Relaxed structures: Ba3ZnN2O

In Ba3ZnN2O, every Zn atom was replaced by Mg, Co or Cu. Each began in the structure of Ba3ZnN2O, and the atoms and the lattice relaxed within its symmetry.

Ba3ZnN2O (P4/mmm), relaxed in LDA (SIESTA):
{"group": "P4/mmm", "cell": {"a": 4.001, "c": 9.061}, "sites": [["Ba", "1a", 0, 0, 0], ["Ba", "2h", 0.5, 0.5, 0.2832], ["N", "2g", 0, 0, 0.2995], ["O", "1c", 0.5, 0.5, 0], ["Zn", "1b", 0, 0, 0.5]]}

Ba3MgN2O (P4/mmm), relaxed in PBEsol (our DFT code):
{"group": "P4/mmm", "cell": {"a": 4.038, "c": 9.575}, "sites": [["Ba", "1a", 0, 0, 0], ["Ba", "2h", 0.5, 0.5, 0.268], ["Mg", "1b", 0, 0, 0.5], ["N", "2g", 0, 0, 0.294], ["O", "1c", 0.5, 0.5, 0]]}

Ba3MgN2O (P4/mmm), relaxed in HSE06 (our DFT code):
{"group": "P4/mmm", "cell": {"a": 4.073, "c": 9.633}, "sites": [["Ba", "1a", 0, 0, 0], ["Ba", "2h", 0.5, 0.5, 0.2681], ["Mg", "1b", 0, 0, 0.5], ["N", "2g", 0, 0, 0.2967], ["O", "1c", 0.5, 0.5, 0]]}

Ba3CoN2O (P4/mmm), spin-polarized, relaxed in PBEsol (our DFT code):
{"group": "P4/mmm", "cell": {"a": 3.975, "c": 9.092}, "sites": [["Ba", "1a", 0, 0, 0], ["Ba", "2h", 0.5, 0.5, 0.2986], ["Co", "1b", 0, 0, 0.5], ["N", "2g", 0, 0, 0.313], ["O", "1c", 0.5, 0.5, 0]]}

Ba3CoN2O (P4/mmm), spin-polarized, relaxed in HSE06 (our DFT code):
{"group": "P4/mmm", "cell": {"a": 4.062, "c": 9.234}, "sites": [["Ba", "1a", 0, 0, 0], ["Ba", "2h", 0.5, 0.5, 0.2868], ["Co", "1b", 0, 0, 0.5], ["N", "2g", 0, 0, 0.3079], ["O", "1c", 0.5, 0.5, 0]]}

Ba3CuN2O (P4/mmm), relaxed in PBEsol (our DFT code):
{"group": "P4/mmm", "cell": {"a": 3.969, "c": 9.159}, "sites": [["Ba", "1a", 0, 0, 0], ["Ba", "2h", 0.5, 0.5, 0.2879], ["Cu", "1b", 0, 0, 0.5], ["N", "2g", 0, 0, 0.3049], ["O", "1c", 0.5, 0.5, 0]]}

Ba3CuN2O (P4/mmm), relaxed in HSE06 (our DFT code):
{"group": "P4/mmm", "cell": {"a": 4.004, "c": 9.257}, "sites": [["Ba", "1a", 0, 0, 0], ["Ba", "2h", 0.5, 0.5, 0.2869], ["Cu", "1b", 0, 0, 0.5], ["N", "2g", 0, 0, 0.3053], ["O", "1c", 0.5, 0.5, 0]]}

Ba3CuN2O (P4/mmm), relaxed in LDA (SIESTA):
{"group": "P4/mmm", "cell": {"a": 3.926, "c": 9.126}, "sites": [["Ba", "1a", 0, 0, 0], ["Ba", "2h", 0.5, 0.5, 0.2885], ["Cu", "1b", 0, 0, 0.5], ["N", "2g", 0, 0, 0.3046], ["O", "1c", 0.5, 0.5, 0]]}
